Computed properties of RuPtS4 (Cmmm)

This crystal was built from RuSnS4 (Cmmm; itself made from RuO2 by substitution) by replacing Sn by Pt.

Method
We optimised the atoms and lattice with plane-wave PBEsol in VASP, keeping the symmetry. We then ran LAK (VASP) on the result. For comparison we relaxed it with the machine-learned potential PET-OMat-S.

Computing times, on virtual CPUs of a shared server
Method | k-points | One run
PBEsol (VASP) | 7×7×11 | 84 s on 1 CPU
LAK (VASP) | 7×7×11 | 3.3 min on 1 CPU
PET-OMat-S | n/a | under 1 s on 1 CPU
One run is the wall time to compute the 6-atom cell from scratch, at fixed geometry with those k-points, plus any analysis of its bands, orbitals and charges, which differs between methods.

A machine-learned potential finds that this structure, once disturbed, distorts and gains at least 157 meV per atom. The density of states is a broadened average over interpolated bands, and can be 20% or more from the value at the Fermi level itself. The formation energy's elemental references include the S8 molecule.

Structure
The crystal is orthorhombic (Cmmm). Its primitive cell in JSON:
{"lattice_angstrom": [[3.7753, -3.748, 0.0], [3.7753, 3.748, 0.0], [0.0, 0.0, 3.7105]], "species": ["S", "S", "S", "S", "Ru", "Pt"], "fractional": [[0.8046, 0.8046, 0.5], [0.1954, 0.1954, 0.5], [0.3118, 0.6882, 0.0], [0.6882, 0.3118, 0.0], [0.5, 0.5, 0.5], [0.0, 0.0, 0.0]]}

Properties
Property | Method and value
Formation energy (eV/atom) | PBEsol gives −0.212, PET-OMat-S gives −0.133
Volume per atom (Å³) | PBEsol gives 17.50, PET-OMat-S gives 18.25
Density of states at E_F (states/eV per atom) | PBEsol gives 0.89, LAK gives 0.80

It has no band gap in PBEsol, and the states at the Fermi level are mainly S p and Ru d.

Stability
At 0 K, PET-OMat-S finds it unstable, with imaginary vibration at the zone centre (down to 143i cm⁻¹).